NbMo3V8 (P-4m2)

This crystal was modelled from TaV2 (Fd-3m) by replacing Ta by Nb, then replacing 75% of the Nb by Mo in an ordered pattern.

Method
We optimised the atoms and lattice with plane-wave r2SCAN in our DFT code, keeping the symmetry. We then ran LDA (Quantum ESPRESSO) on the result. For comparison we relaxed it with PBEsol (our DFT code) and the machine-learned potential PET-OMat-S.

Computing times, on virtual CPUs of a shared AMD EPYC server
Method | k-points | One run
r2SCAN (our DFT code) | 7×7×5 | 1.7 min on 1 CPU
PBEsol (our DFT code) | 7×7×5 | 50 s on 1 CPU
LDA (Quantum ESPRESSO) | 7×7×5 | not given
PET-OMat-S | n/a | under 1 s on 1 CPU
One run is the wall time to compute the 12-atom cell from scratch, at fixed geometry with those k-points, plus any analysis of its bands, orbitals and charges, which differs between methods.

The density of states is a broadened average over interpolated bands, and can be 20% or more from the value at the Fermi level itself.

Properties
Property | r2SCAN | PBEsol | PET-OMat-S | LDA
Formation energy (eV/atom) | −0.030 | −0.020 | −0.018 | n/a
Volume per atom (Å³) | 14.39 | 14.08 | 14.58 | n/a
Bulk modulus (GPa) | n/a | 222 | 198 | n/a
Density of states within 0.4 eV of E_F (states/eV per atom) | 0.62 | 0.74 | n/a | 0.78
Shear modulus (GPa) | n/a | 78 | 70 | n/a
Debye temperature from elasticity (K) | n/a | 439 | 419 | n/a

It has no band gap in r2SCAN, and the states at the Fermi level are mainly V d and Mo d.

Stability
At 0 K, r2SCAN finds no imaginary vibration at the zone centre. Its r2SCAN energy of mixing from NbV2 and MoV2 in the Fd-3m structure is −20 meV/atom.

Structure
The crystal is tetragonal, P-4m2 (No. 115), with a = 4.962 Å, c = 7.012 Å. Its sites are V 4k (0.252, 1/2, 0.373), 4j (0, 0.252, 0.123); Mo 1b (1/2, 1/2, 0), 2g (1/2, 0, 0.251); Nb 1d (0, 0, 1/2).